Crystal record: SrAlSi2 (P-3m1)

SrAlSi2 was derived from LaAlSi2 (P-3m1) by replacing La by Sr.

r2SCAN: meta-GGA DFT (our DFT code), gave the structure
PBEsol: plane-wave DFT (our DFT code), relaxed for itself
SevenNet-l3i5: machine-learned potential, relaxed for itself

Computing times, on virtual CPUs of a shared AMD EPYC server
Method | k-points | One run
r2SCAN (our DFT code) | 10×10×3 | 36 s on 1 CPU
PBEsol (our DFT code) | 10×10×3 | 19 s on 1 CPU
MS2 (VASP) | 10×10×3 | not given
HSE06 (our DFT code) | 8×8×3 | 58 s on 4 CPUs
HISS (our DFT code) | 8×8×3 | 52 s on 4 CPUs
SevenNet-l3i5 | n/a | under 1 s on 1 CPU
One run is the wall time to compute the 8-atom cell from scratch, at fixed geometry with those k-points, plus any analysis of its bands, orbitals and charges, which differs between methods.

The resistivity is only the part that phonons cause in a perfect, ordered crystal, by the Boltzmann equation with harmonic phonons and no thermal expansion. In tests, half of 74 compounds measured 1.1 to 2 times r2SCAN's value, or 1.2 to 2.1 times PBEsol's, in part from their defects. A quarter measured more, carbides often several times as much, and a few about a third less than was computed. The mean over directions is the inverse of the mean conductivity, and is near a polycrystal's value.

The crystal is trigonal, P-3m1 (No. 164), with a = 4.117 Å, c = 12.466 Å. Its sites are Al 2d (1/3, 2/3, 0.4262); Si 2d (1/3, 2/3, 0.0290), 2d (2/3, 1/3, 0.3662); Sr 2c (0, 0, 0.1996).

Property | Method and value
Formation energy (eV/atom) | r2SCAN gives −0.373, PBEsol gives −0.339, SevenNet-l3i5 gives −0.329
Volume per atom (Å³) | r2SCAN gives 22.87, PBEsol gives 22.27, SevenNet-l3i5 gives 23.05
Resistivity from phonons at 300 K (mean over directions), in μΩ cm | r2SCAN gives 63.2, PBEsol gives 46.9
Bulk modulus (GPa) | PBEsol gives 59, SevenNet-l3i5 gives 60

It has no band gap in r2SCAN. It has none in HSE06 or HISS either.

At 0 K, r2SCAN finds no imaginary vibration in a supercell of 256 atoms.